Relaxed structures: Mo3Sn

In Mo3Sn, every Sn atom was replaced by In or Pb. Each began in the structure of Mo3Sn, and the atoms and the lattice relaxed within its symmetry.

Mo3Sn (Pm-3n), relaxed in N12 (VASP):
{"group": "Pm-3n", "cell": {"a": 5.074}, "sites": [["Mo", "6c", 0, 0.5, 0.25], ["Sn", "2a", 0, 0, 0]]}

Mo3In (Pm-3n), relaxed in PBEsol (VASP):
{"group": "Pm-3n", "cell": {"a": 5.061}, "sites": [["In", "2a", 0, 0, 0], ["Mo", "6c", 0, 0.5, 0.25]]}

Mo3In (Pm-3n), relaxed in N12 (VASP):
{"group": "Pm-3n", "cell": {"a": 5.071}, "sites": [["In", "2a", 0, 0, 0], ["Mo", "6c", 0, 0.5, 0.25]]}

Mo3In (Pm-3n), relaxed in LDA (ABINIT):
{"group": "Pm-3n", "cell": {"a": 5.026}, "sites": [["In", "2a", 0, 0, 0], ["Mo", "6c", 0, 0.5, 0.25]]}

Mo3Pb (Pm-3n), relaxed in N12 (VASP):
{"group": "Pm-3n", "cell": {"a": 5.137}, "sites": [["Mo", "6c", 0, 0.5, 0.25], ["Pb", "2a", 0, 0, 0]]}

Mo3Pb (Pm-3n), relaxed in LDA (ABINIT):
{"group": "Pm-3n", "cell": {"a": 5.092}, "sites": [["Mo", "6c", 0, 0.5, 0.25], ["Pb", "2a", 0, 0, 0]]}

Mo3Pb (Pm-3n), held on the lattice of Mo3Sn, relaxed in r2SCAN (VASP):
{"group": "Pm-3n", "cell": {"a": 5.099}, "sites": [["Mo", "6c", 0, 0.5, 0.25], ["Pb", "2a", 0, 0, 0]]}

Mo3Pb (Pm-3n), held on the lattice of Mo3Sn, relaxed in PBEsol (VASP):
{"group": "Pm-3n", "cell": {"a": 5.066}, "sites": [["Mo", "6c", 0, 0.5, 0.25], ["Pb", "2a", 0, 0, 0]]}

Mo3Pb (Pm-3n), held on the lattice of Mo3Sn, relaxed in N12 (VASP):
{"group": "Pm-3n", "cell": {"a": 5.074}, "sites": [["Mo", "6c", 0, 0.5, 0.25], ["Pb", "2a", 0, 0, 0]]}

Mo3Pb (Pm-3n), held on the lattice of Mo3Sn, relaxed in LDA (ABINIT):
{"group": "Pm-3n", "cell": {"a": 5.034}, "sites": [["Mo", "6c", 0, 0.5, 0.25], ["Pb", "2a", 0, 0, 0]]}
